Relaxed structures: Zr2AuZn

In Zr2AuZn, a fraction x of the Zn atoms was replaced by Hg. Every composition used one cell of 16 atoms with 4 of these sites, and the atoms and the lattice relaxed.

Zr2AuZn (Fmmm), relaxed in PBEsol (VASP):
{"group": "Fmmm", "cell": {"a": 5.937, "b": 5.981, "c": 8.25}, "sites": [["Au", "4a", 0, 0, 0], ["Zn", "4b", 0, 0, 0.5], ["Zr", "8f", 0.25, 0.25, 0.25]]}

Zr2AuZn (Fmmm), relaxed in r2SCAN (VASP):
{"group": "Fmmm", "cell": {"a": 5.986, "b": 6.096, "c": 8.276}, "sites": [["Au", "4a", 0, 0, 0], ["Zn", "4b", 0, 0, 0.5], ["Zr", "8f", 0.25, 0.25, 0.25]]}

Zr4Au2ZnHg (Cmmm), relaxed in PBEsol (VASP):
{"group": "Cmmm", "cell": {"a": 6.064, "b": 8.306, "c": 6.045}, "sites": [["Au", "2a", 0, 0, 0], ["Au", "2c", 0, 0.5, 0.5], ["Hg", "2b", 0, 0.5, 0], ["Zn", "2d", 0, 0, 0.5], ["Zr", "8m", 0.25, 0.25, 0.2545]]}

Zr4Au2ZnHg (Cmmm), relaxed in r2SCAN (VASP):
{"group": "Cmmm", "cell": {"a": 6.171, "b": 8.334, "c": 6.107}, "sites": [["Au", "2a", 0, 0, 0], ["Au", "2c", 0, 0.5, 0.5], ["Hg", "2b", 0, 0.5, 0], ["Zn", "2d", 0, 0, 0.5], ["Zr", "8m", 0.25, 0.25, 0.2547]]}

Zr2AuHg (Fmmm), relaxed in PBEsol (VASP):
{"group": "Fmmm", "cell": {"a": 6.099, "b": 6.138, "c": 8.404}, "sites": [["Au", "4a", 0, 0, 0], ["Hg", "4b", 0, 0, 0.5], ["Zr", "8f", 0.25, 0.25, 0.25]]}

Zr2AuHg (Fmmm), relaxed in r2SCAN (VASP):
{"group": "Fmmm", "cell": {"a": 6.116, "b": 6.281, "c": 8.458}, "sites": [["Au", "4a", 0, 0, 0], ["Hg", "4b", 0, 0, 0.5], ["Zr", "8f", 0.25, 0.25, 0.25]]}
